Relaxed structures: Zn4P6N12Se

One point defect at a time was put into Zn4P6N12Se: N vacancy; Se-on-P antisite. The perfect cell has 46 atoms. Its lattice was held, and the atoms relaxed.

Zn4P6N12Se (I-43m), relaxed in HSE06:
{"group": "I-43m", "cell": {"a": 8.235}, "sites": [["N", "24g", 0.0859, 0.3589, 0.6411], ["P", "12d", 0, 0.25, 0.5], ["Se", "2a", 0, 0, 0], ["Zn", "8c", 0.1724, 0.1724, 0.1724]]}

Zn4P6N12Se (I-43m), relaxed in PBEsol:
{"group": "I-43m", "cell": {"a": 8.224}, "sites": [["N", "24g", 0.089, 0.3594, 0.6406], ["P", "12d", 0, 0.25, 0.5], ["Se", "2a", 0, 0, 0], ["Zn", "8c", 0.1711, 0.1711, 0.1711]]}

Zn4P6N12Se (I-43m), relaxed in r2SCAN+D3(BJ)-ATM:
{"group": "I-43m", "cell": {"a": 8.206}, "sites": [["N", "24g", 0.0877, 0.3591, 0.6409], ["P", "12d", 0, 0.25, 0.5], ["Se", "2a", 0, 0, 0], ["Zn", "8c", 0.1712, 0.1712, 0.1712]]}

A neutral N vacancy in Zn4P6N12Se (I-43m), 46-atom cell, spin-polarized, relaxed in HSE06:
45
Lattice="8.2352 0 0 0 0 -8.2352 0 8.2352 0" pbc="T T T"
Se 8.215 0.004 -8.231
P 4.161 2.077 -8.227
P 4.113 6.187 -8.222
N 2.965 2.973 -7.522
N 5.293 5.298 -7.534
N 7.037 3.405 -7.085
N 1.138 4.823 -7.082
N 3.412 7.062 -7.049
Zn 6.902 1.435 -6.8
Zn 1.433 6.809 -6.803
P 4.161 0.008 -6.158
P 8.215 4.114 -6.186
Zn 2.671 2.676 -5.559
Zn 5.524 5.497 -5.535
N 2.965 0.714 -5.262
N 0.674 2.924 -5.311
N 7.523 5.271 -5.276
N 5.253 7.448 -5.194
N 7.037 1.15 -4.83
N 1.167 7.07 -4.827
P 2.06 0 -4.113
P 8.215 2.049 -4.122
Se 4.088 4.098 -4.137
P 0.011 6.167 -4.119
P 6.17 8.202 -4.094
N 1.138 1.153 -3.412
N 7.106 7.073 -3.389
N 7.523 2.959 -2.964
N 0.728 5.262 -2.973
N 5.293 0.701 -2.937
N 2.948 7.533 -2.939
Zn 5.524 2.7 -2.738
Zn 2.713 5.539 -2.696
P 0.011 4.117 -2.068
P 4.113 0.013 -2.048
Zn 1.433 1.432 -1.426
Zn 6.802 6.815 -1.421
N 3.412 1.186 -1.173
N 1.167 3.408 -1.165
N 7.106 4.846 -1.162
N 4.826 7.096 -1.139
N 5.253 3.041 -0.787
N 2.948 5.296 -0.702
P 2.06 4.122 0
P 6.17 4.141 -0.033

A neutral N vacancy in Zn4P6N12Se (I-43m), 46-atom cell, spin-polarized, relaxed in PBEsol:
45
Lattice="8.2244 0 0 0 0 -8.2244 0 8.2244 0" pbc="T T T"
Se 8.192 0.011 -8.213
P 4.167 2.075 -8.212
P 4.11 6.181 -8.21
N 2.973 2.974 -7.485
N 5.286 5.291 -7.499
N 7.027 3.375 -7.082
N 1.132 4.84 -7.08
N 3.386 7.064 -7.044
Zn 6.826 1.418 -6.807
Zn 1.419 6.813 -6.809
P 8.204 4.103 -6.182
P 4.167 0.012 -6.15
Zn 2.677 2.683 -5.541
Zn 5.511 5.475 -5.516
N 2.973 0.739 -5.251
N 0.698 2.92 -5.304
N 7.491 5.259 -5.267
N 5.235 7.407 -5.171
N 7.027 1.142 -4.85
N 1.167 7.063 -4.846
P 2.062 0 -4.109
P 8.204 2.043 -4.121
Se 4.082 4.093 -4.131
P 0.015 6.157 -4.116
P 6.163 8.188 -4.085
N 1.132 1.144 -3.384
N 7.107 7.067 -3.361
N 7.491 2.958 -2.966
N 0.756 5.248 -2.976
N 5.286 0.726 -2.934
N 2.95 7.5 -2.937
Zn 5.511 2.708 -2.749
Zn 2.723 5.523 -2.701
P 0.015 4.109 -2.067
P 4.11 0.014 -2.043
Zn 1.419 1.415 -1.411
Zn 6.812 6.817 -1.407
N 3.386 1.18 -1.16
N 1.167 3.378 -1.161
N 7.107 4.864 -1.158
N 4.849 7.094 -1.13
N 5.235 3.053 -0.818
N 2.95 5.287 -0.724
P 2.062 4.115 0
P 6.163 4.14 -0.036

A neutral N vacancy in Zn4P6N12Se (I-43m), 46-atom cell, spin-polarized, relaxed in r2SCAN:
45
Lattice="8.2254 0 0 0 0 -8.2254 0 8.2254 0" pbc="T T T"
Se 8.187 0.021 -8.204
P 4.165 2.084 -8.224
P 4.111 6.182 -8.213
N 2.971 2.973 -7.502
N 5.289 5.294 -7.516
N 7.026 3.39 -7.081
N 1.134 4.826 -7.078
N 3.4 7.06 -7.042
Zn 6.785 1.426 -6.8
Zn 1.421 6.813 -6.808
P 8.205 4.103 -6.182
P 4.165 0.001 -6.141
Zn 2.673 2.677 -5.548
Zn 5.517 5.477 -5.522
N 2.971 0.723 -5.252
N 0.685 2.92 -5.306
N 7.507 5.261 -5.269
N 5.244 7.418 -5.173
N 7.026 1.145 -4.836
N 1.171 7.06 -4.833
P 8.205 2.043 -4.123
Se 4.084 4.091 -4.134
P 0.017 6.157 -4.115
P 2.06 8.224 -4.108
P 6.168 8.188 -4.083
N 1.134 1.147 -3.399
N 7.109 7.065 -3.372
N 7.507 2.956 -2.964
N 0.744 5.251 -2.975
N 5.289 0.709 -2.931
N 2.947 7.515 -2.934
Zn 5.517 2.703 -2.748
Zn 2.721 5.526 -2.699
P 0.017 4.11 -2.068
P 4.111 0.013 -2.044
Zn 1.421 1.418 -1.413
Zn 6.814 6.82 -1.406
N 3.4 1.183 -1.165
N 1.171 3.393 -1.166
N 7.109 4.854 -1.16
N 4.835 7.09 -1.136
N 5.244 3.053 -0.808
N 2.947 5.292 -0.71
P 2.06 4.118 -0.001
P 6.168 4.143 -0.037

A neutral N vacancy in Zn4P6N12Se (I-43m), 46-atom cell, spin-polarized, relaxed in r2SCAN+D3(BJ)-ATM:
45
Lattice="8.2063 0 0 0 0 -8.2063 0 8.2063 0" pbc="T T T"
Se 8.141 0.047 -8.159
P 4.107 6.17 -8.194
N 2.976 2.971 -7.481
N 5.282 5.287 -7.495
N 7.004 3.374 -7.069
N 1.131 4.817 -7.066
N 3.394 7.054 -7.029
Zn 6.618 1.42 -6.786
Zn 1.407 6.808 -6.805
P 8.185 4.085 -6.173
P 4.165 8.197 -6.112
Zn 2.669 2.673 -5.534
Zn 5.509 5.451 -5.505
N 0.689 2.908 -5.298
N 7.491 5.244 -5.258
N 2.976 0.726 -5.236
N 5.229 7.383 -5.142
N 7.004 1.137 -4.832
N 1.176 7.041 -4.828
P 8.185 2.033 -4.121
Se 4.074 4.079 -4.127
P 0.024 6.139 -4.109
P 2.059 8.204 -4.098
P 6.16 8.165 -4.066
N 1.131 1.141 -3.39
N 7.104 7.047 -3.358
N 7.491 2.948 -2.963
N 0.755 5.233 -2.973
N 5.282 0.711 -2.92
N 2.943 7.497 -2.924
Zn 5.509 2.701 -2.755
Zn 2.724 5.511 -2.695
P 0.024 4.097 -2.067
P 4.107 0.012 -2.036
Zn 1.407 1.402 -1.398
Zn 6.821 6.815 -1.391
N 3.394 1.177 -1.152
N 1.176 3.379 -1.165
N 7.104 4.848 -1.159
N 4.834 7.073 -1.134
N 5.229 3.065 -0.823
N 2.943 5.282 -0.71
P 4.165 2.094 -0.01
P 2.059 4.108 -0.002
P 6.16 4.141 -0.042

A neutral Se-on-P antisite in Zn4P6N12Se (I-43m), 46-atom cell, spin-polarized, relaxed in HSE06:
{"group": "P-4", "cell": {"a": 8.235, "c": 8.235}, "sites": [["N", "4h", 0.0835, 0.8587, 0.61], ["N", "4h", 0.0902, 0.1366, 0.8901], ["N", "4h", 0.1313, 0.6405, 0.846], ["N", "4h", 0.1406, 0.3593, 0.6667], ["N", "4h", 0.3392, 0.6022, 0.6177], ["N", "4h", 0.3568, 0.4163, 0.8919], ["P", "1a", 0, 0, 0], ["P", "1b", 0, 0, 0.5], ["P", "1c", 0.5, 0.5, 0], ["P", "4h", 0.0025, 0.248, 0.7532], ["P", "4h", 0.2417, 0.5039, 0.7565], ["Se", "1d", 0.5, 0.5, 0.5], ["Se", "2g", 0, 0.5, 0.2537], ["Zn", "4h", 0.1618, 0.3244, 0.4251], ["Zn", "4h", 0.1728, 0.6704, 0.0837]]}

A neutral Se-on-P antisite in Zn4P6N12Se (I-43m), 46-atom cell, spin-polarized, relaxed in PBEsol:
{"group": "P-4", "cell": {"a": 8.224, "c": 8.224}, "sites": [["N", "4h", 0.0867, 0.8594, 0.6106], ["N", "4h", 0.093, 0.1361, 0.8895], ["N", "4h", 0.1306, 0.6398, 0.8489], ["N", "4h", 0.1399, 0.3596, 0.6635], ["N", "4h", 0.3386, 0.6057, 0.6184], ["N", "4h", 0.3572, 0.4132, 0.8914], ["P", "1a", 0, 0, 0], ["P", "1b", 0, 0, 0.5], ["P", "1c", 0.5, 0.5, 0], ["P", "4h", 0.0024, 0.2478, 0.7531], ["P", "4h", 0.2416, 0.5037, 0.7563], ["Se", "1d", 0.5, 0.5, 0.5], ["Se", "2g", 0, 0.5, 0.2533], ["Zn", "4h", 0.1603, 0.3259, 0.4238], ["Zn", "4h", 0.1717, 0.6693, 0.0849]]}

A neutral Se-on-P antisite in Zn4P6N12Se (I-43m), 46-atom cell, spin-polarized, relaxed in r2SCAN:
{"group": "P-4", "cell": {"a": 8.225, "c": 8.225}, "sites": [["N", "4h", 0.0847, 0.8589, 0.6103], ["N", "4h", 0.0914, 0.1363, 0.8899], ["N", "4h", 0.1309, 0.6403, 0.8473], ["N", "4h", 0.1403, 0.3594, 0.6655], ["N", "4h", 0.3383, 0.6044, 0.6181], ["N", "4h", 0.3569, 0.4151, 0.8917], ["P", "1a", 0, 0, 0], ["P", "1b", 0, 0, 0.5], ["P", "1c", 0.5, 0.5, 0], ["P", "4h", 0.0026, 0.2479, 0.7532], ["P", "4h", 0.2416, 0.5039, 0.7565], ["Se", "1d", 0.5, 0.5, 0.5], ["Se", "2g", 0, 0.5, 0.2536], ["Zn", "4h", 0.1607, 0.3252, 0.4244], ["Zn", "4h", 0.1722, 0.6697, 0.0845]]}

A neutral Se-on-P antisite in Zn4P6N12Se (I-43m), 46-atom cell, spin-polarized, relaxed in r2SCAN+D3(BJ)-ATM:
{"group": "P-4", "cell": {"a": 8.206, "c": 8.206}, "sites": [["N", "4h", 0.0852, 0.859, 0.6104], ["N", "4h", 0.0919, 0.1362, 0.8898], ["N", "4h", 0.1308, 0.6402, 0.8478], ["N", "4h", 0.1402, 0.3595, 0.665], ["N", "4h", 0.3384, 0.6048, 0.6181], ["N", "4h", 0.357, 0.4146, 0.8915], ["P", "1a", 0, 0, 0], ["P", "1b", 0, 0, 0.5], ["P", "1c", 0.5, 0.5, 0], ["P", "4h", 0.0025, 0.2478, 0.7532], ["P", "4h", 0.2416, 0.504, 0.7564], ["Se", "1d", 0.5, 0.5, 0.5], ["Se", "2g", 0, 0.5, 0.2534], ["Zn", "4h", 0.1602, 0.3256, 0.4241], ["Zn", "4h", 0.1719, 0.6693, 0.0849]]}
